Cubic CaYCuZn from first principles

This crystal was derived from CaYCuGa (F-43m) by replacing Ga by Zn.

Structure relaxed by r2SCAN in our DFT code. Relaxed separately: the hybrid HSE06 (our DFT code).

Computing times, on virtual CPUs of a shared AMD EPYC server
Method | k-points | One run
r2SCAN (our DFT code) | 10×10×10 | 38 s on 1 CPU
r2SCAN+rVV10 (VASP) | 10×10×10 | not given
HSEsol (our DFT code) | 8×8×8 | 49 s on 4 CPUs
HSE06 (our DFT code) | 8×8×8 | 57 s on 4 CPUs
One run is the wall time to compute the 4-atom cell from scratch, at fixed geometry with those k-points, plus any analysis of its bands, orbitals and charges, which differs between methods.

The plasma energy is the unscreened one, from the bands' slopes on the Fermi surface, which was sampled on a fine grid of its own, and not on the k-mesh. It is not the plasmon's energy, which is shifted by transitions between bands. Among metals that have been measured, Drude fits to optical data mostly come within 10% of such values for simple and noble metals. They are up to about 40% lower for transition metals and their compounds, and lower still for strongly correlated ones. The resistivity is only the part that phonons cause in a perfect, ordered crystal, by the Boltzmann equation with harmonic phonons and no thermal expansion. In tests, half of 74 compounds measured 1.1 to 2 times r2SCAN's value, or 1.2 to 2.1 times PBEsol's, in part from their defects. A quarter measured more, carbides often several times as much, and a few about a third less than was computed. HSE06 tends to make a metal's bands too wide and its moments too large, so a GGA is often nearer to measurement.

The crystal is cubic (F-43m). Its primitive cell in JSON:
{"lattice_angstrom": [[0.0, 3.5344, 3.5344], [3.5344, 0.0, 3.5344], [3.5344, 3.5344, 0.0]], "species": ["Ca", "Cu", "Zn", "Y"], "fractional": [[0.0, 0.0, 0.0], [0.75, 0.75, 0.75], [0.25, 0.25, 0.25], [0.5, 0.5, 0.5]]}

At 0 K, r2SCAN finds no imaginary vibration in a supercell of 32 atoms.

Formation energy (eV/atom): r2SCAN gives −0.199, HSE06 gives −0.188
Volume per atom (Å³): r2SCAN gives 22.08, HSE06 gives 22.90
Resistivity from phonons at 300 K (mean over directions), in μΩ cm: r2SCAN gives 24.1
Drude plasma energy (mean over directions), in eV: r2SCAN gives 4.77

It has no band gap in r2SCAN. It has none in HSEsol or HSE06 either.